La3LuSe4F4 (Imm2)

This crystal was built from YSeF (P4/nmm) by replacing Y by Lu, then relaxing it anew from a structure of space group Pnma, then replacing 75% of the Lu by La in an ordered pattern.

How was it computed?
The DFT code relaxed the cell in HSE06, with the DFT code's soft PAW datasets, plane waves to 420 eV, Gaussian smearing of 0.02 eV, and energies, forces and stresses corrected to twice the k-points along each axis by r2SCAN's change. A copy was also relaxed with r2SCAN and the machine-learned potential PET-MAD-S 1.6.

Computing times, on virtual CPUs of a shared AMD EPYC server
Method | k-points | One run
HSE06 | 3×3×3 | 81 s on 2 CPUs
r2SCAN | 5×5×5 | 2.1 min on 1 CPU
PET-MAD-S 1.6 | n/a | under 1 s on 1 CPU
One run is the wall time to compute the 12-atom cell from scratch, at fixed geometry with those k-points, plus any analysis of its bands, orbitals and charges, which differs between methods. Semilocal runs correct the energies, forces and stresses of HSE06 for a coarse k-mesh, and a single run's time leaves them out.

The HSE06 k-mesh is coarse, which can put its gap about 0.05 eV off.

Where are the atoms?
Orthorhombic, Imm2 (No. 44), with a = 5.771 Å, b = 8.551 Å, c = 12.326 Å
F 2b (0, 1/2, 0.0505), 2a (0, 0, 0.0485), 4d (0, 0.240, 0.9402)
Se 2b (0, 1/2, 0.3288), 2a (0, 0, 0.3168), 4d (0, 0.233, 0.6865)
La 2b (1/2, 0, 0.3532), 4d (0, 0.252, 0.1435)
Lu 2a (0, 0, 0.8618)

What does the calculation predict?
Property | Method and value
Band gap (eV) | HSE06 gives 3.48, r2SCAN gives 2.87
Formation energy (eV/atom) | HSE06 gives −3.119, r2SCAN gives −3.199, PET-MAD-S 1.6 gives −3.205
Volume per atom (Å³) | HSE06 gives 25.35, r2SCAN gives 25.20, PET-MAD-S 1.6 gives 25.08
Bulk modulus (GPa) | PET-MAD-S 1.6 gives 44

In HSE06 the gap is indirect.

What is known of its stability?
At 0 K, HSE06 finds no imaginary vibration at the zone centre, though PBEsol in a DFT program finds a vibration that is very soft or unstable. Its HSE06 energy of mixing from LuSeF and LaSeF in the Cmcm structure is +22 meV/atom.